Relaxed structures: In4GaAlSb6

In In4GaAlSb6, one In atom in 12 (site 1 of 4) was replaced by Sn or Tl. All runs used one cell of 36 atoms, in which the atoms and the lattice relaxed.

In4GaAlSb6 (C2), relaxed in r2SCAN:
{"group": "C2", "cell": {"a": 8.121, "b": 24.378, "c": 3.19, "beta": 90.27}, "sites": [["Al", "2b", 0, 0.3311, 0.5], ["Ga", "2b", 0, 0.6685, 0.5], ["In", "2a", 0, 0.1665, 0], ["In", "2a", 0, 0.4997, 0], ["In", "2a", 0, 0.8329, 0], ["In", "2b", 0, 0.0004, 0.5], ["Sb", "4c", 0.2374, 0.4115, 0.7308], ["Sb", "4c", 0.2403, 0.5871, 0.2605], ["Sb", "4c", 0.2444, 0.2519, 0.2764]]}

In4GaAlSb6 (C2), relaxed in PBEsol:
{"group": "C2", "cell": {"a": 8.063, "b": 24.181, "c": 3.143, "beta": 90.28}, "sites": [["Al", "2b", 0, 0.3308, 0.5], ["Ga", "2b", 0, 0.6694, 0.5], ["In", "2a", 0, 0.166, 0], ["In", "2a", 0, 0.4996, 0], ["In", "2a", 0, 0.833, 0], ["In", "2b", 0, 0.0004, 0.5], ["Sb", "4c", 0.2376, 0.4118, 0.73], ["Sb", "4c", 0.239, 0.5871, 0.2639], ["Sb", "4c", 0.2451, 0.2515, 0.2756]]}

Sn substituting for In (site 1 of 4) in In4GaAlSb6 (C2), 1 in 12, relaxed in r2SCAN:
36
Lattice="-8.146 0 -3.1974 -0.0155 0 -9.552 -4.0652 -12.2202 3.1773" pbc="T T T"
In -8.156 -4.055 -9.565
In -4.069 -0.008 -9.56
Sb -10.154 -6.119 -8.686
Sb -6.019 -2.14 -8.741
Al -8.156 -8.078 -8.028
Ga -4.083 -4.134 -7.967
In -8.136 -0.005 -7.993
In -0.031 -0.005 -7.94
Sb -6.157 -6.165 -7.25
Sb -10.045 -10.067 -7.242
Sb -2.148 -2.14 -7.192
In -4.075 -8.13 -6.354
In -8.133 -4.05 -6.392
In -4.098 -0.008 -6.373
Sb -6.219 -10.072 -5.53
Sb -10.076 -6.17 -5.514
Sb -6.005 -2.154 -5.535
Al -8.149 -8.13 -4.789
In -8.149 -0.038 -4.789
Ga -4.079 -4.12 -4.614
Sb -6.221 -6.17 -4.065
Sb -10.078 -10.072 -4.049
Sb -2.091 -2.089 -4.017
Sn -4.076 -8.138 -3.191
In -8.164 -4.05 -3.187
Sb -6.06 -2.089 -2.364
Sb -6.252 -10.067 -2.337
Sb -10.14 -6.165 -2.329
Ga -4.072 -4.12 -1.768
Al -8.141 -8.078 -1.551
Sb -10.087 -10.049 -0.87
Sb -6.143 -6.119 -0.893
Sb -2.146 -2.154 -0.847
In -8.141 -12.198 -0.013
In -4.076 -8.13 -0.027
Sb -6.194 -10.049 0.843

Sn substituting for In (site 1 of 4) in In4GaAlSb6 (C2), 1 in 12, relaxed in PBEsol:
36
Lattice="-8.0815 0 -3.1521 -0.0171 0 -9.4122 -4.0322 -12.1215 3.1301" pbc="T T T"
In -8.093 -4.02 -9.427
In -4.042 -0.005 -9.416
Sb -10.069 -6.084 -8.575
Sb -5.976 -2.12 -8.601
Al -8.088 -8.013 -7.875
Ga -4.052 -4.113 -7.851
In -8.086 -0.012 -7.865
In -0.018 -0.012 -7.836
Sb -9.979 -9.996 -7.141
Sb -6.105 -6.097 -7.14
Sb -2.129 -2.12 -7.1
In -4.047 -8.076 -6.278
In -8.073 -4.009 -6.298
In -4.062 -0.005 -6.285
Sb -5.972 -2.118 -5.454
Sb -6.17 -9.988 -5.438
Sb -10.031 -6.083 -5.44
Al -8.084 -8.032 -4.721
Ga -4.043 -4.109 -4.679
In -8.084 -0.019 -4.721
Sb -9.999 -9.988 -4.004
Sb -6.137 -6.083 -4.002
Sb -2.107 -2.101 -3.967
Sn -4.044 -8.072 -3.145
In -8.095 -4.009 -3.143
Sb -6.19 -9.996 -2.301
Sb -10.063 -6.097 -2.302
Sb -5.98 -2.101 -2.323
Al -8.08 -8.013 -1.566
Ga -4.044 -4.109 -1.61
Sb -9.998 -9.979 -0.866
Sb -6.1 -6.084 -0.867
Sb -2.115 -2.118 -0.836
In -8.076 -12.109 -0.015
In -4.04 -8.076 -0.011
Sb -6.153 -9.979 0.837

Tl substituting for In (site 1 of 4) in In4GaAlSb6 (C2), 1 in 12, relaxed in r2SCAN (doubtful: the cells may differ in a second way, such as a distortion that only some of them made, so their differences needn't come from the stated change):
36
Lattice="-8.1503 0 -3.2091 -0.0105 0 -9.5995 -4.0699 -12.1765 3.1952" pbc="T T T"
In -8.129 -0.032 -11.231
In -8.157 -4.081 -9.609
In -4.041 -0.004 -9.577
Sb -6.055 -2.102 -8.766
Sb -10.1 -6.205 -8.697
Ga -4.082 -4.094 -8.004
Al -8.148 -8.102 -7.824
Sb -10.044 -10.114 -7.268
Sb -6.163 -6.129 -7.314
Sb -2.109 -2.102 -7.242
In -4.073 -8.108 -6.423
In -8.153 -4.033 -6.437
In -4.123 -0.004 -6.432
Sb -6.086 -2.078 -5.556
Sb -6.207 -10 -5.515
Sb -10.127 -6.02 -5.484
Ga -4.047 -4.117 -5.154
Al -8.152 -7.991 -4.809
In -0.036 -0.032 -4.777
Sb -10.098 -10 -4.103
Sb -6.177 -6.02 -4.134
Sb -2.175 -2.16 -4.073
Tl -4.077 -8.089 -3.204
In -8.151 -4.033 -3.181
In -4.077 0 -3.204
Sb -6.26 -10.114 -2.35
Sb -10.142 -6.129 -2.304
Sb -5.979 -2.16 -2.336
Al -8.156 -8.102 -1.794
Ga -4.107 -4.117 -1.255
Sb -10.064 -10.014 -0.881
Sb -6.205 -6.205 -0.921
Sb -2.068 -2.078 -0.853
In -4.081 -8.108 0.014
Sb -6.23 -10.014 0.863
In -4.072 -12.131 1.595

Tl substituting for In (site 1 of 4) in In4GaAlSb6 (C2), 1 in 12, relaxed in PBEsol:
36
Lattice="-8.096 0 -3.1633 -0.0207 0 -9.4366 -4.0377 -12.0838 3.1366" pbc="T T T"
In -8.108 -0.006 -11.025
In -8.11 -4.03 -9.454
In -4.043 -0.002 -9.43
Sb -10.091 -6.086 -8.58
Sb -5.999 -2.106 -8.633
Al -8.1 -7.995 -7.874
Ga -4.062 -4.081 -7.873
Sb -9.969 -10 -7.181
Sb -6.113 -6.071 -7.18
Sb -2.125 -2.106 -7.112
In -4.059 -8.051 -6.312
In -8.089 -3.999 -6.326
In -4.081 -0.002 -6.315
Sb -5.996 -2.099 -5.474
Sb -6.173 -9.952 -5.439
Sb -10.038 -6.026 -5.434
Al -8.099 -7.994 -4.736
Ga -4.052 -4.101 -4.731
In -8.099 -0.007 -4.736
In -0.015 -0.006 -4.72
Sb -10.025 -9.952 -4.033
Sb -6.16 -6.026 -4.038
Sb -2.123 -2.102 -3.977
Tl -4.051 -8.055 -3.154
In -8.109 -3.999 -3.146
Sb -6.23 -10 -2.292
Sb -10.086 -6.071 -2.292
Sb -5.979 -2.102 -2.332
Al -8.099 -7.995 -1.598
Ga -4.051 -4.101 -1.578
Sb -10.016 -9.956 -0.881
Sb -6.108 -6.086 -0.892
Sb -2.107 -2.099 -0.834
In -8.089 -12.069 -0.018
In -4.044 -8.051 0.003
Sb -6.162 -9.956 0.846
